Relaxed structures from a DFT study of Mg on Sc's site in Sc2O3 (Ia-3)

They can include metastable forms and reference structures, such as a clean host or a free molecule. Learned potentials proposed many of the starting structures, and made any amorphous part.

A periodic cell (MgO96Sc63, charge +1), relaxed in r2SCAN:
160
Lattice="-9.8336 -9.8336 0 -9.8336 0 -9.8336 0 -9.8336 -9.8336" pbc="T T T"
O -11.202 -11.117 -18.72
O -13.816 -13.357 -18.378
O -16.042 -15.685 -18.274
O -8.721 -10.344 -17.776
Sc -12.659 -14.767 -17.209
Sc -11.979 -9.833 -17.209
Sc -14.774 -12.297 -16.866
Sc -9.913 -7.34 -16.931
O -8.722 -9.325 -16.643
O -16.054 -13.826 -16.136
O -13.494 -10.775 -16.148
O -15.744 -18.264 -16.031
O -13.818 -16.154 -16.035
O -10.85 -11.259 -16.018
O -18.295 -16.179 -15.735
O -13.372 -13.468 -15.693
O -11.201 -8.549 -15.699
Sc -12.288 -16.864 -14.754
Sc -14.736 -14.742 -14.76
Sc -9.832 -14.755 -14.739
Sc -17.214 -12.653 -14.743
Sc -12.332 -11.961 -14.739
Sc -9.896 -9.909 -14.734
Sc -7.269 -7.673 -14.698
Sc -9.835 -4.937 -14.745
O -13.343 -18.379 -13.806
O -16.14 -16.029 -13.803
O -11.237 -13.464 -13.81
O -8.459 -11.128 -13.829
O -13.361 -8.55 -13.824
O -8.877 -8.456 -13.592
O -10.774 -16.146 -13.463
O -15.687 -13.362 -13.459
O -13.821 -11.222 -13.463
O -10.774 -6.32 -13.472
O -13.462 -15.687 -13.357
O -18.38 -13.826 -13.351
O -11.129 -10.777 -13.359
O -8.547 -13.814 -13.35
O -6.184 -8.883 -13.333
Sc -14.719 -17.212 -12.627
Sc -9.83 -12.312 -12.64
Sc -16.855 -14.749 -12.292
Sc -11.942 -14.749 -12.292
Sc -12.648 -9.822 -12.286
Sc -7.721 -9.848 -12.314
Sc -2.815 -9.845 -12.299
Sc -11.941 -4.916 -12.292
Sc -14.719 -12.288 -11.957
Sc -9.83 -7.377 -11.971
Sc -9.829 -17.188 -11.945
Sc -4.917 -12.296 -11.941
O -16.017 -10.783 -11.25
O -11.129 -18.722 -11.225
O -8.546 -15.688 -11.233
O -13.463 -13.815 -11.228
O -6.21 -10.774 -11.237
O -11.109 -8.886 -11.247
O -8.545 -5.842 -11.232
O -10.774 -13.353 -11.121
O -8.893 -11.228 -11.132
O -13.8 -8.438 -11.126
O -3.986 -8.446 -11.122
O -5.852 -6.304 -11.124
O -10.775 -3.512 -11.112
O -18.71 -11.211 -10.993
O -11.236 -16.035 -10.775
O -16.14 -13.47 -10.779
O -6.309 -13.461 -10.77
O -13.342 -11.121 -10.779
O -3.527 -11.117 -10.761
O -8.434 -8.535 -10.83
O -11.202 -6.199 -10.776
Sc -9.896 -19.591 -9.851
Sc -17.103 -11.992 -9.884
Sc -7.357 -16.871 -9.828
Sc -9.832 -14.745 -9.845
Sc -12.288 -12.635 -9.83
Sc -7.38 -11.945 -9.837
Sc -14.747 -9.82 -9.828
Sc -9.827 -9.836 -9.846
Sc -4.937 -9.834 -9.831
Sc -12.282 -7.723 -9.835
Sc -2.498 -7.705 -9.846
Sc -7.38 -7.013 -9.842
Sc -9.835 -4.896 -9.839
Sc -4.902 -4.925 -9.824
Sc -12.304 -2.801 -9.831
O -8.437 -13.469 -8.888
O -11.215 -11.119 -8.895
O -16.104 -8.533 -8.924
O -6.336 -8.537 -8.897
O -13.356 -6.21 -8.9
O -3.539 -6.198 -8.893
O -8.463 -3.487 -8.85
O -8.912 -16.148 -8.564
O -13.819 -13.346 -8.55
O -15.743 -11.234 -8.553
O -10.751 -8.433 -8.556
O -1.017 -8.407 -8.567
O -8.897 -6.262 -8.552
O -5.867 -11.226 -8.548
O -11.126 -13.811 -8.439
O -8.549 -10.772 -8.446
O -13.446 -8.901 -8.438
O -3.661 -8.891 -8.436
O -6.22 -5.838 -8.447
O -11.13 -3.978 -8.426
Sc -9.832 -12.299 -7.725
Sc -14.76 -7.387 -7.735
Sc -4.94 -7.369 -7.718
Sc -9.913 -2.492 -7.654
Sc -7.731 -14.774 -7.388
Mg -16.634 -9.832 -7.375
Sc -11.925 -9.832 -7.375
Sc -7.036 -9.833 -7.375
Sc -7.731 -4.893 -7.364
Sc -2.825 -4.899 -7.375
Sc -9.831 -7.367 -7.025
Sc -4.927 -2.444 -7.016
O -13.446 -10.765 -6.313
O -8.549 -8.895 -6.305
O -11.125 -5.853 -6.312
O -1.295 -5.854 -6.326
O -6.209 -3.98 -6.31
O -8.897 -13.405 -6.199
O -10.751 -11.232 -6.195
O -5.865 -8.439 -6.202
O -3.981 -6.309 -6.207
O -8.912 -3.519 -6.187
O -6.336 -11.129 -5.853
O -11.214 -8.546 -5.856
O -8.436 -6.198 -5.863
O -3.522 -3.622 -5.852
O -6.271 -1.299 -5.825
Sc -12.282 -11.943 -4.917
Sc -9.827 -9.83 -4.905
Sc -4.937 -9.832 -4.919
Sc -7.38 -7.721 -4.912
Sc -2.47 -7.032 -4.92
Sc -4.919 -4.914 -4.914
Sc -7.357 -2.796 -4.923
Sc -4.913 -0.012 -4.923
O -6.309 -6.205 -3.979
O -1.369 -3.633 -3.975
O -8.435 -11.132 -3.922
O -8.894 -8.44 -3.619
O -5.852 -3.522 -3.626
O -3.969 -1.396 -3.626
O -11.109 -10.78 -3.504
O -6.211 -8.892 -3.514
O -3.621 -5.857 -3.526
Sc -9.831 -12.29 -2.78
Sc -4.917 -7.371 -2.809
Sc -7.023 -4.916 -2.458
Sc -7.721 -9.82 -2.437
O -3.621 -3.978 -1.392
O -5.851 -6.311 -1.291
O -8.457 -8.54 -0.922
Sc -4.919 -4.919 -0.004

A periodic cell (MgO48Sc31, charge +2, net moment 1 μB), relaxed in HSE06:
80
Lattice="0 0 -9.8336 0 9.8336 0 9.8336 0 0" pbc="T T T"
Sc 2.464 7.756 -9.803
O 3.604 1.383 -9.034
O 6.31 3.642 -8.914
O 1.392 6.248 -8.861
O 8.443 8.559 -8.871
O 8.886 1.415 -8.554
O 0.94 3.57 -8.573
O 5.875 6.318 -8.576
O 4 8.481 -8.519
O 6.232 0.958 -8.441
O 3.628 4.031 -8.448
O 8.548 5.872 -8.448
O 1.286 8.991 -8.433
Sc 4.912 2.483 -7.758
Mg 2.933 0.125 -7.713
Sc 0.005 7.405 -7.713
Sc 7.739 0.013 -7.387
Sc 2.112 4.936 -7.402
Sc 7.009 4.932 -7.418
Sc 9.682 2.639 -7.122
Sc 4.978 7.343 -7.149
O 3.894 1.405 -6.257
O 8.499 4.012 -6.323
O 3.602 6.028 -6.304
O 6.104 8.9 -6.317
O 5.844 3.54 -6.215
O 0.904 6.239 -6.182
O 8.833 8.428 -6.173
O 1.889 9.571 -6.013
O 8.633 1.295 -5.879
O 1.349 3.456 -5.935
O 6.3 6.21 -5.896
O 2.93 8.8 -5.779
Sc 4.999 0.145 -4.917
Sc 2.561 2.182 -4.855
Sc 7.381 2.832 -4.922
Sc 9.788 4.899 -4.893
Sc 4.933 4.959 -4.933
Sc 7.317 7.697 -4.912
Sc 2.336 6.907 -4.814
Sc 9.758 9.708 -4.788
O 6.347 1.31 -4.026
O 3.535 3.666 -3.987
O 8.423 6.189 -3.97
O 1.345 8.442 -3.839
O 0.987 1.338 -3.73
O 5.803 8.493 -3.659
O 8.88 3.504 -3.644
O 6.208 3.988 -3.556
O 3.945 6.323 -3.627
O 3.678 0.971 -3.524
O 1.25 5.781 -3.511
O 8.51 8.849 -3.494
Sc 4.946 2.5 -2.783
Sc 9.809 7.339 -2.745
Sc 7.021 0.004 -2.437
Sc 2.821 4.936 -2.418
Sc 7.709 4.91 -2.449
Sc 2.127 9.82 -2.429
Sc 0.007 2.459 -2.132
Sc 4.907 7.397 -2.114
O 8.552 0.95 -1.42
O 1.298 3.987 -1.406
O 6.204 5.875 -1.408
O 3.636 8.903 -1.378
O 5.885 1.405 -1.321
O 3.989 3.561 -1.312
O 8.876 6.296 -1.276
O 0.937 8.443 -1.245
O 1.39 1.307 -0.985
O 8.469 3.626 -0.958
O 6.322 8.555 -0.964
O 3.523 6.233 -0.93
Sc 0.012 0.013 -0.003
Sc 4.952 0.026 -0.018
Sc 7.386 2.124 -0.025
Sc 2.464 2.84 -0.035
Sc 0.005 4.942 -0.016
Sc 4.922 4.929 -0.033
Sc 7.398 7.041 -0.018

A periodic cell (MgO48Sc31, charge +1), relaxed in HSE06:
80
Lattice="0 0 -9.8336 0 9.8336 0 9.8336 0 0" pbc="T T T"
Sc 4.907 0.012 -9.831
Sc 4.939 4.907 -9.831
Sc 7.377 7.034 -9.832
O 3.568 1.319 -8.94
O 6.297 3.629 -8.894
O 8.492 8.546 -8.886
O 1.381 6.346 -8.845
O 8.838 1.432 -8.579
O 0.93 3.58 -8.566
O 3.925 8.425 -8.568
O 3.617 3.998 -8.456
O 5.857 6.313 -8.546
O 6.2 0.934 -8.44
O 8.539 5.857 -8.43
O 1.11 9.332 -7.937
Sc 4.891 2.451 -7.73
Sc 9.763 7.328 -7.651
Sc 2.107 4.917 -7.375
Sc 6.999 4.918 -7.376
Mg 3.039 9.832 -7.377
Sc 7.72 9.832 -7.376
Sc 9.762 2.506 -7.101
Sc 4.89 7.381 -7.021
O 1.11 0.499 -6.816
O 8.539 3.978 -6.321
O 3.617 5.835 -6.295
O 6.2 8.898 -6.312
O 3.923 1.406 -6.185
O 5.856 3.522 -6.207
O 0.929 6.255 -6.184
O 8.837 8.399 -6.173
O 8.492 1.286 -5.867
O 1.38 3.487 -5.908
O 6.297 6.205 -5.857
O 3.568 8.514 -5.812
Sc 2.571 2.167 -4.854
Sc 7.376 2.799 -4.923
Sc 0.007 4.889 -4.899
Sc 4.939 4.926 -4.921
Sc 2.482 7.026 -4.915
Sc 7.349 7.7 -4.903
Sc 4.908 9.821 -4.922
Sc 9.785 9.755 -4.89
O 6.323 1.288 -3.98
O 3.546 3.635 -3.967
O 8.467 6.196 -3.969
O 1.38 8.527 -3.933
O 0.97 1.371 -3.751
O 8.898 3.516 -3.635
O 3.99 6.297 -3.623
O 5.872 8.45 -3.623
O 3.651 0.96 -3.492
O 6.223 3.975 -3.531
O 1.299 5.842 -3.52
O 8.554 8.88 -3.515
Sc 4.958 2.46 -2.789
Sc 0.013 7.355 -2.781
Sc 2.124 0.002 -2.459
Sc 7.02 0.001 -2.458
Sc 2.824 4.914 -2.459
Sc 7.731 4.916 -2.459
Sc 0.013 2.479 -2.136
Sc 4.957 7.373 -2.129
O 8.555 0.954 -1.402
O 1.298 3.991 -1.398
O 6.223 5.857 -1.388
O 3.651 8.874 -1.426
O 5.87 1.385 -1.294
O 3.991 3.534 -1.294
O 8.897 6.314 -1.285
O 0.971 8.464 -1.168
O 1.379 1.307 -0.984
O 3.546 6.197 -0.952
O 8.466 3.636 -0.949
O 6.322 8.545 -0.938
Sc 2.571 7.666 -0.067
Sc 9.785 0.078 -0.029
Sc 7.349 2.133 -0.012
Sc 2.48 2.807 -0.001
Sc 0.006 4.944 -0.018

A periodic cell (MgO48Sc31, charge -1), relaxed in HSE06:
80
Lattice="0 0 -9.8336 0 9.8336 0 9.8336 0 0" pbc="T T T"
Sc 0.019 0 -9.818
Sc 4.889 0.003 -9.801
Sc 2.472 2.805 -9.825
Sc 4.913 4.915 -9.832
Sc 2.468 7.748 -9.809
O 3.544 1.318 -8.931
O 6.302 3.623 -8.898
O 1.389 6.204 -8.897
O 8.444 8.542 -8.898
O 3.99 8.431 -8.558
O 8.892 1.388 -8.541
O 0.939 3.531 -8.542
O 8.542 5.855 -8.453
O 5.858 6.3 -8.548
O 1.283 8.883 -8.457
O 6.215 0.938 -8.443
O 3.621 3.99 -8.445
Sc 4.888 2.43 -7.729
Sc 0.016 7.391 -7.736
Sc 2.102 4.919 -7.375
Sc 7.013 4.921 -7.377
Mg 2.787 9.831 -7.378
Sc 7.729 9.83 -7.377
Sc 0.017 2.442 -7.018
Sc 4.891 7.406 -7.029
O 1.283 0.946 -6.302
O 8.542 3.981 -6.307
O 3.622 5.85 -6.305
O 6.214 8.895 -6.309
O 3.99 1.4 -6.201
O 5.86 3.536 -6.212
O 0.937 6.308 -6.209
O 8.894 8.443 -6.211
O 8.441 1.29 -5.86
O 1.39 3.631 -5.857
O 6.3 6.214 -5.855
O 3.541 8.513 -5.826
Sc 2.468 2.083 -4.953
Sc 4.887 9.831 -4.953
Sc 0.018 0.004 -4.938
Sc 7.372 2.813 -4.926
Sc 0.002 4.917 -4.921
Sc 4.913 4.917 -4.923
Sc 2.469 7.031 -4.922
Sc 7.368 7.737 -4.917
O 6.303 1.296 -3.982
O 3.528 3.623 -3.983
O 8.445 6.209 -3.978
O 1.382 8.542 -3.973
O 0.936 1.386 -3.627
O 8.894 3.528 -3.628
O 3.98 6.3 -3.621
O 5.855 8.445 -3.624
O 3.619 0.937 -3.53
O 6.21 3.978 -3.533
O 1.286 5.853 -3.526
O 8.539 8.893 -3.529
Sc 4.913 2.452 -2.824
Sc 0.002 7.381 -2.813
Sc 2.099 0.002 -2.46
Sc 7.011 0.003 -2.46
Sc 2.815 4.915 -2.46
Sc 7.73 4.914 -2.462
Sc 9.832 2.452 -2.105
Sc 4.913 7.381 -2.099
O 8.537 0.942 -1.389
O 1.288 3.977 -1.394
O 6.21 5.853 -1.39
O 3.621 8.899 -1.391
O 5.853 1.393 -1.296
O 3.981 3.53 -1.299
O 8.89 6.302 -1.295
O 0.935 8.451 -1.294
O 1.385 1.297 -0.946
O 8.443 3.624 -0.94
O 3.53 6.207 -0.94
O 6.303 8.54 -0.944
Sc 7.367 2.096 -0.001
Sc 0.004 4.916 -0.002
Sc 7.37 7.024 0

A periodic cell (MgO48Sc31, charge +3), relaxed in HSE06:
80
Lattice="0 0 -9.8336 0 9.8336 0 9.8336 0 0" pbc="T T T"
O 3.621 1.38 -9.025
O 6.306 3.642 -8.909
O 8.523 8.555 -8.862
O 1.377 6.316 -8.836
O 8.882 1.418 -8.563
O 0.944 3.594 -8.577
O 5.878 6.313 -8.578
O 4.022 8.462 -8.606
O 3.632 4.037 -8.454
O 8.531 5.843 -8.45
O 6.224 0.958 -8.444
Sc 4.923 2.512 -7.756
O 1.296 9.054 -7.83
Mg 3.246 0.134 -7.605
Sc 9.736 7.279 -7.632
Sc 7.725 0.009 -7.385
Sc 2.114 4.934 -7.39
Sc 6.996 4.925 -7.402
Sc 4.951 7.322 -7.157
Sc 9.687 2.652 -7.122
O 1.616 9.374 -6.463
O 8.501 4.019 -6.312
O 3.606 5.98 -6.301
O 6.035 8.904 -6.326
O 3.886 1.402 -6.216
O 5.844 3.538 -6.215
O 0.889 6.212 -6.166
O 8.77 8.409 -6.155
O 2.811 8.664 -6.085
O 8.629 1.29 -5.895
O 1.352 3.454 -5.931
O 6.292 6.214 -5.901
Sc 4.983 0.144 -4.882
Sc 7.381 2.833 -4.925
Sc 9.8 4.891 -4.872
Sc 4.926 4.963 -4.933
Sc 7.299 7.685 -4.9
Sc 2.558 2.196 -4.833
Sc 2.347 6.947 -4.846
Sc 9.734 9.716 -4.785
O 6.345 1.31 -4.027
O 3.537 3.677 -3.98
O 8.435 6.202 -3.958
O 1.36 8.496 -3.857
O 0.982 1.35 -3.736
O 5.813 8.504 -3.651
O 8.879 3.506 -3.636
O 6.214 3.994 -3.557
O 3.949 6.341 -3.641
O 3.672 0.985 -3.496
O 1.255 5.821 -3.503
O 8.519 8.857 -3.477
Sc 4.95 2.517 -2.783
Sc 9.82 7.349 -2.736
Sc 7.02 0.012 -2.454
Sc 7.712 4.917 -2.451
Sc 2.136 0.004 -2.425
Sc 2.82 4.934 -2.444
Sc 0.023 2.486 -2.14
Sc 4.934 7.393 -2.139
O 8.56 0.95 -1.412
O 1.303 3.994 -1.413
O 6.214 5.881 -1.404
O 3.658 8.889 -1.416
O 5.907 1.424 -1.328
O 3.992 3.563 -1.31
O 8.886 6.312 -1.274
O 0.974 8.466 -1.13
O 1.377 1.313 -0.963
O 8.476 3.635 -0.957
O 6.351 8.565 -0.968
O 3.541 6.219 -0.948
Sc 4.967 0.038 -0.067
Sc 9.758 0.09 -0.069
Sc 7.373 2.151 -0.015
Sc 2.473 2.842 -0.024
Sc 0.019 4.95 -0.029
Sc 4.939 4.917 -0.036
Sc 7.401 7.05 -0.024
Sc 2.565 7.675 -0.028

A periodic cell (MgO48Sc31, net moment 1 μB), relaxed in HSE06:
80
Lattice="0 0 -9.8336 0 9.8336 0 9.8336 0 0" pbc="T T T"
Sc 0.023 0.016 -9.821
Sc 2.457 2.787 -9.828
O 3.535 1.25 -8.904
O 6.301 3.636 -8.892
O 1.367 6.19 -8.911
O 8.476 8.546 -8.901
O 4.043 8.268 -8.613
O 6.21 0.934 -8.461
O 8.892 1.391 -8.546
O 0.934 3.518 -8.546
O 5.816 6.35 -8.55
O 1.377 8.868 -8.471
O 3.617 3.959 -8.449
O 8.52 5.867 -8.449
Sc 4.893 2.429 -7.72
Sc 0.024 7.385 -7.735
Sc 7.731 -0.001 -7.38
Sc 2.096 4.903 -7.379
Sc 7.021 4.906 -7.372
Mg 2.713 0.086 -7.317
Sc 9.83 2.455 -7.018
Sc 4.934 7.34 -6.937
O 1.253 0.97 -6.293
O 8.531 3.984 -6.308
O 3.62 5.826 -6.296
O 6.221 8.892 -6.303
O 3.965 1.414 -6.197
O 5.857 3.526 -6.21
O 0.942 6.305 -6.222
O 8.899 8.449 -6.218
O 8.424 1.293 -5.863
O 1.38 3.636 -5.857
O 3.53 8.529 -5.927
O 6.306 6.2 -5.849
Sc 4.888 0.011 -4.959
Sc 0.005 0.013 -4.937
Sc 2.447 2.1 -4.938
Sc 7.371 2.812 -4.919
Sc 4.904 4.901 -4.91
Sc 9.83 4.919 -4.922
Sc 2.458 7.032 -4.939
Sc 7.378 7.742 -4.914
O 6.293 1.293 -3.984
O 3.521 3.621 -3.975
O 8.44 6.214 -3.98
O 1.388 8.545 -3.992
O 0.93 1.386 -3.622
O 8.888 3.533 -3.627
O 3.97 6.307 -3.632
O 5.85 8.45 -3.634
O 3.616 0.933 -3.536
O 6.198 3.975 -3.527
O 1.287 5.861 -3.538
O 8.534 8.893 -3.538
Sc 4.904 2.458 -2.827
Sc 9.823 7.374 -2.832
Sc 2.099 0.008 -2.481
Sc 7.019 0 -2.478
Sc 2.801 4.911 -2.466
Sc 7.72 4.919 -2.46
Sc 9.828 2.458 -2.11
Sc 4.912 7.379 -2.118
O 8.538 0.938 -1.384
O 1.286 3.972 -1.388
O 6.202 5.864 -1.384
O 3.611 8.888 -1.393
O 5.85 1.397 -1.303
O 3.97 3.52 -1.292
O 8.89 6.304 -1.301
O 0.918 8.448 -1.312
O 1.387 1.289 -0.953
O 3.521 6.201 -0.954
O 8.434 3.623 -0.945
O 6.294 8.552 -0.945
Sc 4.913 0.069 -0.051
Sc 2.389 7.702 -0.064
Sc 7.378 2.108 0
Sc 4.905 4.906 -0.007
Sc 9.818 4.904 -0.001
Sc 7.378 7.035 -0.01

A periodic cell (MgO48Sc31, charge +2, net moment 1 μB), relaxed in DD-RSH-CAM:
80
Lattice="0 0 -9.8336 0 9.8336 0 9.8336 0 0" pbc="T T T"
Sc 2.459 7.759 -9.806
O 3.604 1.38 -9.024
O 6.302 3.637 -8.909
O 1.387 6.25 -8.86
O 8.449 8.555 -8.869
O 8.884 1.412 -8.551
O 0.938 3.58 -8.568
O 5.877 6.31 -8.574
O 3.623 4.024 -8.454
O 8.543 5.872 -8.456
O 4.001 8.483 -8.519
O 6.235 0.959 -8.446
O 1.292 8.983 -8.45
Sc 4.909 2.48 -7.755
Mg 2.934 0.111 -7.721
Sc 0.005 7.404 -7.72
Sc 7.742 0.013 -7.39
Sc 2.112 4.938 -7.405
Sc 7.008 4.931 -7.418
Sc 4.982 7.341 -7.151
Sc 9.676 2.646 -7.127
O 3.893 1.398 -6.25
O 8.495 4.012 -6.316
O 3.602 6.029 -6.298
O 6.106 8.897 -6.309
O 5.845 3.545 -6.216
O 0.907 6.233 -6.186
O 8.835 8.435 -6.176
O 1.915 9.556 -6.009
O 8.635 1.3 -5.883
O 1.344 3.452 -5.938
O 6.296 6.215 -5.899
O 2.93 8.786 -5.791
Sc 5.005 0.149 -4.91
Sc 7.381 2.836 -4.917
Sc 9.786 4.9 -4.892
Sc 4.934 4.961 -4.93
Sc 7.318 7.698 -4.912
Sc 2.565 2.19 -4.849
Sc 2.333 6.904 -4.814
Sc 9.756 9.709 -4.787
O 6.343 1.318 -4.02
O 3.543 3.667 -3.981
O 8.428 6.195 -3.967
O 1.338 8.44 -3.845
O 0.993 1.331 -3.731
O 5.808 8.499 -3.654
O 8.879 3.512 -3.639
O 6.212 3.988 -3.557
O 3.941 6.319 -3.624
O 3.677 0.978 -3.528
O 1.252 5.783 -3.517
O 8.506 8.851 -3.499
Sc 4.947 2.503 -2.779
Sc 9.81 7.341 -2.746
Sc 7.023 0.005 -2.434
Sc 2.819 4.938 -2.417
Sc 7.71 4.912 -2.447
Sc 2.127 9.819 -2.43
Sc 0.004 2.46 -2.128
Sc 4.907 7.397 -2.112
O 8.55 0.953 -1.413
O 1.301 3.984 -1.399
O 6.206 5.876 -1.401
O 3.632 8.901 -1.375
O 5.886 1.4 -1.321
O 3.984 3.565 -1.312
O 8.874 6.294 -1.28
O 0.938 8.452 -1.257
O 1.385 1.31 -0.989
O 8.473 3.624 -0.96
O 6.317 8.553 -0.965
O 3.529 6.237 -0.933
Sc 0.015 0.01 -0.002
Sc 4.95 0.025 -0.018
Sc 7.384 2.124 -0.025
Sc 2.463 2.837 -0.034
Sc 0.004 4.943 -0.017
Sc 4.921 4.929 -0.032
Sc 7.396 7.04 -0.019

A periodic cell (MgO48Sc31, charge +1), relaxed in DD-RSH-CAM:
80
Lattice="0 0 -9.8336 0 9.8336 0 9.8336 0 0" pbc="T T T"
Sc 4.91 0.012 -9.827
Sc 4.939 4.908 -9.83
Sc 7.374 7.04 -9.825
O 3.574 1.323 -8.938
O 6.292 3.622 -8.89
O 8.5 8.547 -8.88
O 1.375 6.35 -8.84
O 8.835 1.432 -8.576
O 0.933 3.582 -8.563
O 3.911 8.437 -8.56
O 3.612 3.991 -8.46
O 5.86 6.303 -8.538
O 6.205 0.937 -8.444
O 8.539 5.862 -8.437
O 1.101 9.344 -7.924
Sc 4.891 2.446 -7.729
Sc 9.764 7.33 -7.648
Mg 3.022 0.001 -7.375
Sc 7.717 0 -7.376
Sc 2.107 4.915 -7.377
Sc 7.006 4.916 -7.375
Sc 9.765 2.503 -7.102
Sc 4.892 7.387 -7.025
O 1.1 0.489 -6.827
O 8.539 3.969 -6.314
O 3.612 5.841 -6.293
O 6.204 8.898 -6.308
O 3.912 1.398 -6.19
O 5.86 3.527 -6.213
O 0.933 6.248 -6.191
O 8.834 8.405 -6.177
O 8.498 1.287 -5.871
O 1.376 3.484 -5.91
O 6.289 6.21 -5.862
O 3.575 8.509 -5.814
Sc 7.375 2.794 -4.923
Sc 0.008 4.893 -4.9
Sc 4.938 4.924 -4.923
Sc 2.481 7.024 -4.913
Sc 7.351 7.701 -4.91
Sc 4.909 9.821 -4.924
Sc 9.784 9.751 -4.891
Sc 2.567 2.17 -4.848
O 6.319 1.29 -3.976
O 3.552 3.635 -3.962
O 8.471 6.202 -3.963
O 1.376 8.52 -3.933
O 0.975 1.359 -3.745
O 8.895 3.521 -3.632
O 3.991 6.293 -3.622
O 5.875 8.451 -3.621
O 3.647 0.961 -3.497
O 6.229 3.973 -3.535
O 1.304 5.845 -3.525
O 8.552 8.875 -3.519
Sc 4.957 2.458 -2.791
Sc 0.016 7.354 -2.783
Sc 7.023 -0.001 -2.461
Sc 2.824 4.918 -2.459
Sc 7.734 4.917 -2.458
Sc 2.121 9.831 -2.459
Sc 0.015 2.479 -2.136
Sc 4.956 7.375 -2.127
O 8.552 0.955 -1.401
O 1.304 3.989 -1.395
O 6.23 5.863 -1.381
O 3.647 8.871 -1.419
O 5.875 1.379 -1.299
O 3.99 3.542 -1.3
O 8.895 6.314 -1.283
O 0.974 8.471 -1.171
O 1.376 1.312 -0.986
O 8.473 3.631 -0.954
O 3.552 6.199 -0.954
O 6.32 8.543 -0.943
Sc 2.568 7.663 -0.068
Sc 9.785 0.082 -0.026
Sc 7.35 2.13 -0.012
Sc 2.482 2.808 -0.007
Sc 0.01 4.941 -0.018

A periodic cell (MgO48Sc31, charge -1), relaxed in DD-RSH-CAM:
80
Lattice="0 0 -9.8336 0 9.8336 0 9.8336 0 0" pbc="T T T"
Sc 4.886 0 -9.806
Sc 2.47 2.798 -9.828
Sc 0.001 4.915 -9.832
Sc 4.916 4.917 -9.831
Sc 2.464 7.749 -9.806
Sc 0.018 9.826 -9.818
O 3.557 1.324 -8.931
O 6.296 3.619 -8.896
O 1.384 6.205 -8.894
O 8.442 8.538 -8.893
O 3.989 8.435 -8.554
O 6.217 0.938 -8.452
O 8.891 1.381 -8.541
O 0.942 3.532 -8.542
O 3.617 3.984 -8.454
O 8.54 5.858 -8.455
O 5.863 6.294 -8.54
O 1.282 8.879 -8.463
Sc 4.891 2.431 -7.726
Sc 0.016 7.392 -7.735
Mg 2.778 -0.001 -7.377
Sc 7.729 0.001 -7.377
Sc 2.101 4.917 -7.378
Sc 7.017 4.916 -7.378
Sc 0.015 2.442 -7.022
Sc 4.889 7.402 -7.026
O 1.282 0.957 -6.291
O 8.54 3.977 -6.297
O 3.617 5.847 -6.303
O 6.217 8.895 -6.305
O 3.988 1.399 -6.2
O 5.862 3.542 -6.213
O 0.941 6.301 -6.214
O 8.89 8.451 -6.215
O 8.444 1.295 -5.861
O 1.384 3.628 -5.862
O 6.298 6.215 -5.86
O 3.556 8.512 -5.825
Sc 0.018 0.005 -4.937
Sc 4.889 0 -4.95
Sc 2.465 2.086 -4.949
Sc 7.37 2.813 -4.922
Sc 0.003 4.918 -4.921
Sc 4.916 4.919 -4.923
Sc 2.472 7.034 -4.929
Sc 7.368 7.734 -4.918
O 6.298 1.3 -3.975
O 3.537 3.622 -3.979
O 8.45 6.211 -3.978
O 1.379 8.538 -3.973
O 0.936 1.379 -3.621
O 8.891 3.535 -3.623
O 3.975 6.295 -3.62
O 5.859 8.45 -3.623
O 3.617 0.941 -3.535
O 6.212 3.977 -3.536
O 1.293 5.86 -3.535
O 8.535 8.891 -3.538
Sc 4.914 2.452 -2.818
Sc 9.832 7.382 -2.816
Sc 2.101 0.001 -2.461
Sc 7.013 0 -2.46
Sc 2.812 4.916 -2.461
Sc 7.729 4.918 -2.461
Sc -0.001 2.453 -2.105
Sc 4.914 7.382 -2.103
O 8.535 0.943 -1.383
O 1.291 3.976 -1.387
O 6.212 5.857 -1.386
O 3.615 8.892 -1.387
O 5.859 1.384 -1.298
O 3.976 3.539 -1.3
O 8.892 6.298 -1.299
O 0.938 8.455 -1.302
O 1.376 1.295 -0.948
O 8.45 3.622 -0.945
O 3.535 6.213 -0.943
O 6.298 8.534 -0.944
Sc 7.369 2.101 -0.002
Sc 7.372 7.019 -0.001
